Relaxed structures: CsPbI3

Hydrostatic pressure was applied to CsPbI3. The atoms and the lattice relaxed at each pressure.

CsPbI3 (Pm-3m), at 1 GPa, relaxed in PBE (Quantum ESPRESSO):
{"group": "Pm-3m", "cell": {"a": 6.276}, "sites": [["Cs", "1b", 0.5, 0.5, 0.5], ["I", "3d", 0, 0, 0.5], ["Pb", "1a", 0, 0, 0]]}

CsPbI3 (Pm-3m), at 2 GPa, relaxed in PBE (Quantum ESPRESSO):
{"group": "Pm-3m", "cell": {"a": 6.181}, "sites": [["Cs", "1b", 0.5, 0.5, 0.5], ["I", "3d", 0, 0, 0.5], ["Pb", "1a", 0, 0, 0]]}

CsPbI3 (Pm-3m), at 3 GPa, relaxed in PBE (Quantum ESPRESSO):
{"group": "Pm-3m", "cell": {"a": 6.102}, "sites": [["Cs", "1b", 0.5, 0.5, 0.5], ["I", "3d", 0, 0, 0.5], ["Pb", "1a", 0, 0, 0]]}

CsPbI3 (Pm-3m), at 4 GPa, relaxed in PBE (Quantum ESPRESSO):
{"group": "Pm-3m", "cell": {"a": 6.035}, "sites": [["Cs", "1b", 0.5, 0.5, 0.5], ["I", "3d", 0, 0, 0.5], ["Pb", "1a", 0, 0, 0]]}
